Relaxed structures from a DFT study of interstitial K in Si3N4 (P31c)

They can include metastable forms and reference structures, such as a clean host or a free molecule. Learned potentials proposed many of the starting structures, and made any amorphous part.

A periodic cell (KN48Si36, net moment 1 μB), relaxed in HSE06:
85
Lattice="3.8763 -6.7139 5.6197 -7.7525 0 5.6197 -3.8763 -6.7139 -5.6197" pbc="T T T"
N -3.915 -6.689 -3.989
N -2.7 -8.85 -2.618
N -6.376 -6.679 -2.604
N -2.608 -4.649 -2.535
N -1.683 -11.075 -1.29
N -5.081 -9.323 -1.297
N -8.809 -6.373 -1.294
N -0.936 -6.38 -1.336
N -5.597 -4.369 -1.285
N -1.178 -2.577 -1.275
Si -3.603 -8.418 -1.172
N -3.94 -6.733 -1.215
Si -5.534 -6.11 -1.199
Si -2.522 -5.725 -1.013
Si -6.2 -9.58 -0.011
Si -8.01 -7.224 -0.02
Si -0.276 -7.21 0.039
Si -5.25 -3.237 -0.021
Si -2.336 -2.856 -0.012
Si -1.4 -9.995 0.055
N -2.72 -8.911 0.225
N -6.366 -6.709 0.191
N -2.69 -4.524 0.232
N -5.563 -8.99 1.516
Si -2.572 -7.746 1.526
N -8.828 -6.954 1.507
N -5.058 -4.038 1.518
N -1.716 -2.282 1.522
N -1.168 -10.814 1.563
Si -10.369 -7.8 1.621
Si -5.499 -7.232 1.597
N -0.987 -7.036 1.608
N -3.904 -6.65 1.636
Si -3.591 -4.957 1.636
Si -1.665 -0.55 1.637
Si 0.319 -11.711 1.699
N -7.761 -4.373 2.443
N -3.874 -11.179 2.485
N -0.066 -4.469 2.501
Si -7.993 -6.027 2.746
Si -4.125 -12.858 2.795
Si -2.32 -10.485 2.808
Si -5.178 -10.134 2.789
Si 1.491 -3.854 2.799
Si -6.19 -3.762 2.791
Si -9.153 -3.426 2.84
Si -1.407 -3.415 2.796
Si -0.239 -6.154 2.851
N -6.511 -11.274 3.005
K -7.78 -8.899 2.965
N -2.736 -8.803 2.967
N -6.355 -6.624 2.964
N 1.423 -6.624 3.031
N -2.681 -4.56 3.037
N -6.546 -2.083 3.027
N -5.096 -9.294 4.332
N -5.605 -4.367 4.326
Si -3.594 -8.374 4.411
N -3.915 -6.677 4.444
N -1.06 -6.363 4.364
Si -5.549 -6.107 4.428
Si -2.599 -5.561 4.444
Si -7.458 -1.664 4.44
Si -6.454 -12.26 4.455
Si 2.243 -6.099 4.458
N -0.027 -8.91 5.289
N -7.8 -8.932 5.425
N -3.91 -2.212 5.361
Si -0.249 -7.232 5.618
Si -5.266 -3.262 5.612
Si -6.202 -9.576 5.671
N -2.659 -8.79 5.804
N -6.348 -6.728 5.821
N 1.398 -6.703 5.827
N -2.708 -4.547 5.833
N -6.529 -2.088 5.828
N -6.569 -11.264 5.855
N -1.061 -6.987 7.141
N -5.081 -4.101 7.147
N -5.599 -8.995 7.188
Si -2.584 -7.815 7.24
Si -3.584 -5.018 7.244
Si -5.539 -7.262 7.26
N -3.902 -6.701 7.259
N -3.884 -6.675 10.073

A periodic cell (KN48Si36, charge +1), relaxed in DD-RSH-CAM:
85
Lattice="3.8763 -6.7139 5.6197 -7.7525 0 5.6197 -3.8763 -6.7139 -5.6197" pbc="T T T"
N -3.892 -6.713 -3.988
N -2.685 -8.873 -2.626
N -6.327 -6.703 -2.6
N -2.599 -4.622 -2.611
N -1.68 -11.097 -1.283
N -5.044 -9.335 -1.285
N -8.781 -6.416 -1.284
N -1.019 -6.43 -1.285
N -5.552 -4.408 -1.276
N -1.165 -2.606 -1.275
Si -3.567 -8.425 -1.183
N -3.87 -6.724 -1.179
Si -5.501 -6.143 -1.184
Si -2.559 -5.6 -1.174
Si -1.365 -9.998 0.04
Si -6.17 -9.607 -0.001
Si -7.98 -7.255 -0.001
Si -0.226 -7.251 0.04
Si -5.222 -3.276 -0.003
Si -2.31 -2.886 -0.002
N -2.627 -8.824 0.203
N -6.328 -6.75 0.198
N -2.675 -4.576 0.2
N -1.162 -10.829 1.544
N -5.525 -9.031 1.531
N -8.803 -6.985 1.529
N -1.046 -7.012 1.545
N -5.037 -4.094 1.528
N -1.694 -2.317 1.529
Si 0.317 -11.734 1.636
Si -10.347 -7.828 1.613
Si -2.57 -7.84 1.635
Si -5.484 -7.273 1.612
N -3.87 -6.706 1.632
Si -3.563 -5.005 1.629
Si -1.642 -0.584 1.629
N -3.845 -11.221 2.505
N -0.044 -4.493 2.504
N -7.747 -4.436 2.504
Si -4.091 -12.901 2.808
Si -2.291 -10.554 2.823
Si -5.154 -10.185 2.798
Si -0.243 -6.172 2.824
Si -7.99 -6.087 2.797
Si 1.508 -3.878 2.799
Si -6.169 -3.809 2.807
Si -9.101 -3.422 2.823
Si -1.376 -3.44 2.808
N -6.485 -11.318 2.993
K -7.755 -8.955 2.966
N -2.705 -8.871 3.008
N -6.343 -6.672 2.994
N 1.421 -6.656 3.008
N -2.643 -4.603 3.02
N -6.542 -2.13 3.019
N -5.06 -9.336 4.336
N -1.043 -6.421 4.344
N -5.564 -4.398 4.335
Si -6.431 -12.306 4.436
Si -3.571 -8.418 4.446
N -3.89 -6.719 4.44
Si -5.515 -6.132 4.437
Si 2.247 -6.132 4.445
Si -2.571 -5.598 4.437
Si -7.44 -1.695 4.436
N -0.002 -8.954 5.312
N -7.754 -8.954 5.415
N -3.879 -2.241 5.39
Si -0.228 -7.272 5.617
Si -5.237 -3.286 5.618
Si -6.168 -9.613 5.659
N -6.555 -11.293 5.824
N -2.626 -8.829 5.82
N -6.33 -6.746 5.823
N 1.418 -6.744 5.82
N -2.684 -4.576 5.818
N -6.5 -2.106 5.818
N -1.028 -7.024 7.148
N -5.061 -4.133 7.15
N -5.551 -9.021 7.164
Si -2.554 -7.845 7.248
Si -3.559 -5.048 7.232
Si -5.507 -7.288 7.255
N -3.874 -6.73 7.251
N -3.876 -6.706 10.06

A periodic cell (KN48Si36, charge -1), relaxed in DD-RSH-CAM:
85
Lattice="3.8763 -6.7139 5.6197 -7.7525 0 5.6197 -3.8763 -6.7139 -5.6197" pbc="T T T"
N -3.783 -6.655 -4.015
Si -5.145 -7.555 -3.353
N -2.522 -8.796 -2.632
N -2.647 -4.513 -2.631
N -6.338 -6.584 -2.542
Si -3.805 -8.262 -1.506
N -1.679 -11.08 -1.275
N -8.787 -6.352 -1.302
N -1.065 -6.339 -1.302
N -5.628 -4.279 -1.282
N -1.191 -2.514 -1.284
N -5.028 -9.498 -1.16
Si -2.612 -5.489 -1.197
N -3.917 -6.541 -1.101
Si -5.541 -5.992 -1.133
Si -1.438 -9.904 -0.031
Si -6.179 -9.603 0.048
Si -0.294 -7.28 -0.035
Si -7.955 -7.189 -0.033
Si -5.276 -3.181 -0.009
Si -2.396 -2.696 0.001
N -2.662 -8.692 0.095
N -6.339 -6.65 0.228
N -2.7 -4.446 0.176
K -0.033 -4.392 0.158
N -1.185 -10.732 1.509
Si -2.613 -7.781 1.546
N -8.736 -6.944 1.495
N -1.057 -6.934 1.504
N -5.064 -4.024 1.512
Si 0.286 -11.673 1.599
N -5.604 -8.969 1.558
Si -10.239 -7.777 1.609
Si -5.523 -7.233 1.629
N -3.91 -6.64 1.631
Si -3.582 -4.945 1.599
N -1.739 -2.365 1.557
N -3.903 -11.13 2.489
N -7.772 -4.396 2.558
N -0.002 -4.434 2.604
Si -4.084 -12.822 2.78
Si -2.335 -10.47 2.773
Si -5.246 -10.106 2.808
Si -7.992 -6.094 2.793
Si -0.246 -6.136 2.844
Si -6.188 -3.755 2.796
Si -9.135 -3.351 2.803
Si 1.591 -3.763 2.853
Si -1.396 -3.441 2.88
N -6.525 -11.267 3.003
N -2.726 -8.785 2.965
N -6.349 -6.607 3.005
N 1.405 -6.625 2.995
N -2.663 -4.605 3.007
N -6.574 -2.076 2.998
N -5.062 -9.282 4.332
N -1.082 -6.375 4.344
N -5.55 -4.341 4.327
Si -6.448 -12.248 4.434
Si -3.586 -8.368 4.414
N -3.911 -6.678 4.443
Si -5.516 -6.099 4.423
Si -2.596 -5.563 4.443
Si -7.446 -1.596 4.421
Si 2.2 -6.113 4.494
N -7.78 -8.927 5.296
N -0.086 -8.861 5.296
N -3.838 -2.167 5.317
Si -6.208 -9.555 5.604
Si -0.196 -7.166 5.633
Si -5.156 -3.201 5.598
N -6.547 -11.231 5.813
N -2.682 -8.759 5.822
N 1.406 -6.751 5.795
N -6.382 -6.702 5.791
N -2.769 -4.55 5.83
N -6.464 -2.049 5.778
N -5.593 -8.966 7.129
N -1.059 -6.951 7.147
N -5.086 -4.067 7.123
Si -2.585 -7.766 7.236
Si -5.551 -7.234 7.239
N -3.92 -6.671 7.25
Si -3.612 -4.981 7.265
N -3.885 -6.641 10.043

A periodic cell (KN48Si36, net moment 1 μB), relaxed in DD-RSH-CAM:
85
Lattice="3.8763 -6.7139 5.6197 -7.7525 0 5.6197 -3.8763 -6.7139 -5.6197" pbc="T T T"
N -3.914 -6.69 -3.994
N -2.705 -8.85 -2.623
N -6.372 -6.669 -2.611
N -2.605 -4.651 -2.547
N -1.685 -11.075 -1.286
N -5.082 -9.324 -1.292
N -8.808 -6.376 -1.291
N -0.938 -6.383 -1.33
N -5.596 -4.367 -1.282
N -1.181 -2.578 -1.272
Si -3.605 -8.416 -1.176
N -3.941 -6.733 -1.218
Si -5.533 -6.109 -1.202
Si -2.524 -5.721 -1.018
Si -6.202 -9.58 -0.007
Si -8.009 -7.226 -0.016
Si -0.27 -7.212 0.04
Si -5.249 -3.236 -0.016
Si -2.338 -2.855 -0.006
Si -1.398 -9.991 0.055
N -2.71 -8.899 0.218
N -6.363 -6.718 0.185
N -2.702 -4.52 0.227
N -5.567 -8.992 1.52
Si -2.572 -7.743 1.527
N -8.824 -6.956 1.511
N -5.062 -4.039 1.522
N -1.715 -2.284 1.527
N -1.173 -10.812 1.563
Si -10.368 -7.798 1.617
Si -5.5 -7.233 1.596
N -0.986 -7.033 1.606
N -3.907 -6.65 1.632
Si -3.593 -4.958 1.633
Si -1.664 -0.552 1.634
Si 0.314 -11.712 1.692
N -3.876 -11.177 2.499
N -0.063 -4.469 2.515
N -7.762 -4.378 2.46
Si -4.123 -12.855 2.8
Si -2.322 -10.488 2.811
Si -5.179 -10.136 2.793
Si -7.993 -6.029 2.754
Si 1.491 -3.853 2.804
Si -6.194 -3.763 2.796
Si -9.15 -3.427 2.843
Si -1.403 -3.417 2.802
Si -0.239 -6.153 2.85
N -6.509 -11.279 3
K -7.78 -8.899 2.972
N -2.743 -8.807 2.964
N -6.354 -6.62 2.962
N 1.425 -6.617 3.023
N -2.673 -4.567 3.029
N -6.556 -2.086 3.02
N -5.096 -9.294 4.335
N -5.603 -4.365 4.33
Si -3.594 -8.373 4.41
N -3.913 -6.677 4.44
N -1.057 -6.367 4.364
Si -5.545 -6.105 4.425
Si -2.596 -5.563 4.44
Si -7.46 -1.664 4.436
Si -6.454 -12.263 4.452
Si 2.243 -6.1 4.453
N -0.028 -8.91 5.304
N -7.799 -8.931 5.422
N -3.91 -2.212 5.373
Si -0.248 -7.233 5.622
Si -5.264 -3.259 5.616
Si -6.206 -9.576 5.673
N -6.579 -11.261 5.846
N -2.652 -8.783 5.8
N -6.342 -6.735 5.815
N 1.401 -6.712 5.821
N -2.716 -4.546 5.825
N -6.524 -2.081 5.82
N -1.059 -6.984 7.145
N -5.597 -8.998 7.188
Si -2.583 -7.813 7.238
Si -3.586 -5.017 7.24
N -5.081 -4.096 7.151
Si -5.536 -7.264 7.257
N -3.901 -6.7 7.254
N -3.886 -6.676 10.068
